Crystal record: Sn2RuTaO6 (Pmm2)

Sn2RuTaO6 was modelled from Pb2BiTaO6 (Pmm2; itself made from PbTiO3 by substitution) by replacing Bi by Ru, then replacing Pb by Sn.

Method
VASP relaxed the cell in PBEsol, with PBE PAW potentials (O, Ru_pv, Sn_d, Ta_pv), a 520 eV cutoff, Gaussian smearing of 0.1 eV. A copy was also relaxed with the machine-learned potential MACE-MPA-0.

Computing times, on virtual CPUs of a shared server
Method | k-points | One run
PBEsol (VASP) | 8×4×8 | 3 min on 12 CPUs
MACE-MPA-0 | n/a | under 1 s on 1 CPU
One run is the wall time to compute the 10-atom cell from scratch, at fixed geometry with those k-points, plus any analysis of its bands, orbitals and charges, which differs between methods.

A machine-learned potential finds that this structure, once disturbed, distorts and gains at least 26 meV per atom. The density of states is a broadened average over interpolated bands, and can be 20% or more from the value at the Fermi level itself. PBEsol often misses the gap of magnetic compounds like this one. The spins were started parallel, and another order may lie lower.

Structure
data_Sn2RuTaO6
_symmetry_space_group_name_H-M 'Pmm2'
_symmetry_Int_Tables_number 25
_cell_length_a 4.015
_cell_length_b 7.988
_cell_length_c 3.986
_cell_angle_alpha 90
_cell_angle_beta 90
_cell_angle_gamma 90
loop_
_atom_site_label
_atom_site_fract_x
_atom_site_fract_y
_atom_site_fract_z
O1 0.5 0.2463 0.4931
O2 0 0 0.5043
O3 0.5 0 0.9766
O4 0 0.5 0.5285
O5 0.5 0.5 0.9607
Ta1 0.5 0 0.4515
Sn1 0 0.2801 0.8759
Ru1 0.5 0.5 0.46

Stability
At 0 K, MACE-MPA-0 finds it unstable, with imaginary vibration at the zone centre (down to 89i cm⁻¹).

Properties
Property | Method and value
Formation energy (eV/atom) | PBEsol gives −1.650, MACE-MPA-0 gives −1.715
Spin moment per atom (μB) | PBEsol gives 0.06
Volume per atom (Å³) | PBEsol gives 12.78, MACE-MPA-0 gives 13.60
Density of states at E_F (states/eV per atom) | PBEsol gives 0.31

It has no band gap in PBEsol, and the states at the Fermi level are mainly Ru d and O p.